Triclinic Sn3Pb3SeSTe4 from first principles

This crystal was modelled from Sn3Ge3S2Te4 (Pm; itself made from GeTe by substitution) by replacing Ge by Pb, then making a 2 + 2 superlattice of S and Se (010) planes (on the ordered crystal's own axes).

Method
VASP relaxed the cell in HSE06, with PBE PAW potentials (S, Se, Sn_d, Te_GW, Pb_d), a 450 eV cutoff, Gaussian smearing of 0.02 eV, 25% exact exchange screened at 0.2 1/Å, and energies, forces and stresses corrected to twice the k-points along each axis by r2SCAN's change. A copy was also relaxed with the machine-learned potential PET-OMat-S.

Computing times, on virtual CPUs of a shared AMD EPYC server
Method | k-points | One run
HSE06 (VASP) | 2×2×1 | 5.9 min on 16 CPUs
r2SCAN (VASP) | 3×3×2 | 5.3 min on 8 CPUs
mBJ (VASP) | 3×3×2 | 49 min on 2 CPUs
HSEsol (VASP) | 2×2×1 | 3.8 min on 16 CPUs
PET-OMat-S | n/a | under 1 s on 1 CPU
One run is the wall time to compute the 24-atom cell from scratch, at fixed geometry with those k-points, plus any analysis of its bands, orbitals and charges, which differs between methods. Semilocal runs correct the energies, forces and stresses of HSE06 (VASP) for a coarse k-mesh, and a single run's time leaves them out.

Spin-orbit coupling is left out of the properties listed below, though the crystal holds Pb and Te. The formation energy's elemental references include the S8 molecule. The HSE06 k-mesh is coarse, which can put its gap about 0.1 eV off.

Properties
Property | HSE06 | PET-OMat-S
Band gap (eV) | 0.33 | n/a
Formation energy (eV/atom) | −0.395 | −0.388
Volume per atom (Å³) | 31.66 | 32.43
Bulk modulus (GPa) | n/a | 31

In HSE06 the gap is direct in this ordered cell. PBEsol in the program VASP disagrees on the band gap, giving 0.00 eV. Local-orbital PBEsol in the program SIESTA disagrees on the band gap, giving 0.06 eV.

Stability
At 0 K, PET-OMat-S finds no imaginary vibration at the zone centre.

Structure
The crystal is triclinic (P1). Its primitive cell in POSCAR format:
Sn3Pb3SeSTe4
1.0
-0.0381 7.7099 0.0001
0.0026 0.0001 8.8787
11.1003 0.0054 0.0033
Se S Pb Sn Te
2 2 6 6 8
Direct
0.3629 0.0006 0.8245
0.5072 0.2493 0.4942
0.3731 0.4986 0.8173
0.4967 0.7495 0.4835
0.499 0.2531 0.9949
0.5021 0.7477 0.9944
0.2039 0.2562 0.6798
0.2036 0.7445 0.6799
0.8349 0.2481 0.349
0.8215 0.7521 0.3521
0.0153 0.0003 0.0153
0.0158 0.5001 0.018
0.667 0.0022 0.6795
0.658 0.4982 0.6812
0.3578 0.9919 0.3621
0.3577 0.5092 0.3607
0.0252 0.9984 0.5047
0.0232 0.5014 0.5006
0.6827 0.9997 0.1529
0.688 0.5 0.1562
0.8422 0.2502 0.821
0.8473 0.7492 0.822
0.1759 0.2491 0.1698
0.1749 0.7501 0.1706